Relaxed structures: Na2TaNbO6

In Na2TaNbO6, every Na atom was replaced by H, K or Ag. Each began in the structure of Na2TaNbO6, and the atoms and the lattice relaxed within its symmetry.

Na2TaNbO6 (C2), relaxed in PBE (CP2K):
{"group": "C2", "cell": {"a": 5.191, "b": 9.688, "c": 5.632, "beta": 101.52}, "sites": [["Na", "2b", 0, 0.356, 0.5], ["Na", "2b", 0, 0.6478, 0.5], ["Nb", "2a", 0, 0.8397, 0], ["O", "4c", 0.1752, 0.0007, 0.1923], ["O", "4c", 0.2453, 0.207, 0.7893], ["O", "4c", 0.248, 0.791, 0.7906], ["Ta", "2a", 0, 0.1591, 0]]}

K2TaNbO6 (C2), unstable to distortion according to a learned potential, relaxed in r2SCAN (VASP):
{"group": "C2", "cell": {"a": 5.278, "b": 9.686, "c": 6.302, "beta": 100.34}, "sites": [["K", "2b", 0, 0.3536, 0.5], ["K", "2b", 0, 0.6471, 0.5], ["Nb", "2a", 0, 0.8389, 0], ["O", "4c", 0.1492, 0.0001, 0.1787], ["O", "4c", 0.2488, 0.7087, 0.1859], ["O", "4c", 0.249, 0.291, 0.185], ["Ta", "2a", 0, 0.1608, 0]]}

K2TaNbO6 (C2), unstable to distortion according to a learned potential, relaxed in PBEsol (VASP):
{"group": "C2", "cell": {"a": 5.263, "b": 9.665, "c": 6.264, "beta": 100.36}, "sites": [["K", "2b", 0, 0.3535, 0.5], ["K", "2b", 0, 0.6473, 0.5], ["Nb", "2a", 0, 0.839, 0], ["O", "4c", 0.1495, 0.9998, 0.1798], ["O", "4c", 0.2492, 0.7093, 0.1874], ["O", "4c", 0.2499, 0.2906, 0.1865], ["Ta", "2a", 0, 0.1608, 0]]}

K2TaNbO6 (C2), unstable to distortion according to a learned potential, relaxed in PBE (CP2K):
{"group": "C2", "cell": {"a": 5.31, "b": 9.734, "c": 6.356, "beta": 99.95}, "sites": [["K", "2b", 0, 0.353, 0.5], ["K", "2b", 0, 0.6479, 0.5], ["Nb", "2a", 0, 0.8389, 0], ["O", "4c", 0.145, 0.0011, 0.1774], ["O", "4c", 0.2485, 0.2892, 0.1843], ["O", "4c", 0.249, 0.2094, 0.815], ["Ta", "2a", 0, 0.1608, 0]]}

Ag2TaNbO6 (C2), relaxed in r2SCAN (VASP):
{"group": "C2", "cell": {"a": 5.424, "b": 9.319, "c": 6.46, "beta": 103.07}, "sites": [["Ag", "2b", 0, 0.3254, 0.5], ["Ag", "2b", 0, 0.6738, 0.5], ["Nb", "2a", 0, 0.1592, 0], ["O", "4c", 0.0448, 0.0006, 0.8182], ["O", "4c", 0.1547, 0.6993, 0.8248], ["O", "4c", 0.1555, 0.3012, 0.8246], ["Ta", "2a", 0, 0.8392, 0]]}

Ag2TaNbO6 (C2), relaxed in PBEsol (VASP):
{"group": "C2", "cell": {"a": 5.461, "b": 9.309, "c": 6.586, "beta": 106.57}, "sites": [["Ag", "2b", 0, 0.3101, 0.5], ["Ag", "2b", 0, 0.6896, 0.5], ["Nb", "2a", 0, 0.1592, 0], ["O", "4c", 0.0251, 0.0007, 0.8178], ["O", "4c", 0.1464, 0.7032, 0.8239], ["O", "4c", 0.1467, 0.297, 0.8236], ["Ta", "2a", 0, 0.8392, 0]]}

Ag2TaNbO6 (C2), relaxed in PBE (CP2K):
{"group": "C2", "cell": {"a": 5.502, "b": 9.355, "c": 6.683, "beta": 105.76}, "sites": [["Ag", "2b", 0, 0.32, 0.5], ["Ag", "2b", 0, 0.6804, 0.5], ["Nb", "2a", 0, 0.1596, 0], ["O", "4c", 0.0276, 0.9994, 0.8212], ["O", "4c", 0.1483, 0.7036, 0.8268], ["O", "4c", 0.1523, 0.2976, 0.8265], ["Ta", "2a", 0, 0.8388, 0]]}

Ag2TaNbO6 (C2), held on the lattice of Na2TaNbO6, relaxed in r2SCAN (VASP):
{"group": "C2", "cell": {"a": 5.163, "b": 9.658, "c": 5.515, "beta": 101.98}, "sites": [["Ag", "2b", 0, 0.3629, 0.5], ["Ag", "2b", 0, 0.6337, 0.5], ["Nb", "2a", 0, 0.8419, 0], ["O", "4c", 0.1679, 0.0008, 0.1984], ["O", "4c", 0.2422, 0.7001, 0.2056], ["O", "4c", 0.2432, 0.3003, 0.2045], ["Ta", "2a", 0, 0.1592, 0]]}

Ag2TaNbO6 (C2), held on the lattice of Na2TaNbO6, relaxed in PBEsol (VASP):
{"group": "C2", "cell": {"a": 5.154, "b": 9.637, "c": 5.563, "beta": 101.87}, "sites": [["Ag", "2b", 0, 0.3608, 0.5], ["Ag", "2b", 0, 0.6334, 0.5], ["Nb", "2a", 0, 0.842, 0], ["O", "4c", 0.1716, 0.001, 0.1948], ["O", "4c", 0.2422, 0.701, 0.2058], ["O", "4c", 0.2439, 0.3, 0.2048], ["Ta", "2a", 0, 0.1598, 0]]}

Ag2TaNbO6 (C2), held on the lattice of Na2TaNbO6, relaxed in PBE (CP2K):
{"group": "C2", "cell": {"a": 5.188, "b": 9.689, "c": 5.625, "beta": 101.58}, "sites": [["Ag", "2b", 0, 0.3602, 0.5], ["Ag", "2b", 0, 0.6344, 0.5], ["Nb", "2a", 0, 0.8422, 0], ["O", "4c", 0.1662, 0.0023, 0.1937], ["O", "4c", 0.2418, 0.299, 0.2016], ["O", "4c", 0.2434, 0.7006, 0.2022], ["Ta", "2a", 0, 0.1594, 0]]}
